Fe13InGa2 (Amm2)

Fe13InGa2 was modelled from Fe13Ga3 (Amm2) by replacing 33.3% of the Ga by In in an ordered pattern.

Structure relaxed by r2SCAN in the program VASP. Relaxed separately: PBEsol (VASP) and the machine-learned potential PET-OMat-S.

Computing times, on virtual CPUs of a shared Intel Xeon server
Method | k-points | One run
r2SCAN (VASP) | 4×7×7 | not given
r2SCAN (GPAW) | 4×7×7 | 19 min on 8 CPUs
PBEsol (VASP) | 4×7×7 | not given
PET-OMat-S | n/a | under 1 s on 1 CPU
PBEsol+DMFT (w2dynamics) | 8×8×4 | not given
One run is the wall time to compute the 16-atom cell from scratch, at fixed geometry with those k-points, plus any analysis of its bands, orbitals and charges, which differs between methods. DMFT's k-points and times are for primitive cells, which can have fewer atoms, and one run covers its bands and all the iterations of its loop.

r2SCAN tends to overstate a metal's moments. The spins were started parallel, and another order may lie lower.

Method | Formation energy (eV/atom) | Spin moment per atom (μB) | Volume per atom (Å³) | Bulk modulus (GPa)
r2SCAN | −0.013 | 2.14 | 12.56 | n/a
PBEsol | 0.006 | 1.82 | 11.84 | n/a
PET-OMat-S | 0.019 | n/a | 12.45 | 124

It has no band gap in r2SCAN, and the states at the Fermi level are mainly Fe d. Dynamical mean-field theory (PBEsol+DMFT in w2dynamics; U = 6.6 eV and J = 0.82 eV on Fe d) describes the paramagnet at 600 K. Such results depend on U and J. The paramagnet is a bad metal, in which d electrons of Fe scatter too strongly to form quasiparticles, so it has no mass enhancement. It has unscreened d moments of up to 2.3 μB.

At 0 K, PET-OMat-S finds no imaginary vibration in a supercell of 64 atoms. Its r2SCAN energy of mixing from Fe13Ga3 and Fe13In3 in the Amm2 structure is +16 meV/atom.

The crystal is orthorhombic (Amm2). Its primitive cell in POSCAR format:
Fe13InGa2
1.0
8.3034 0 0
0 2.8671 4.2214
0 -2.8671 4.2214
Fe In Ga
13 1 2
Direct
0 0.0013 0.0013
0 0.5129 0.5129
0.5 0.9788 0.9788
0.2481 0.2517 0.2517
0.7519 0.2517 0.2517
0 0.021 0.4933
0 0.4933 0.021
0.5 0.4641 0.9808
0.5 0.9808 0.4641
0.2392 0.7639 0.2475
0.7608 0.2475 0.7639
0.7608 0.7639 0.2475
0.2392 0.2475 0.7639
0.5 0.4736 0.4736
0.2471 0.7559 0.7559
0.7529 0.7559 0.7559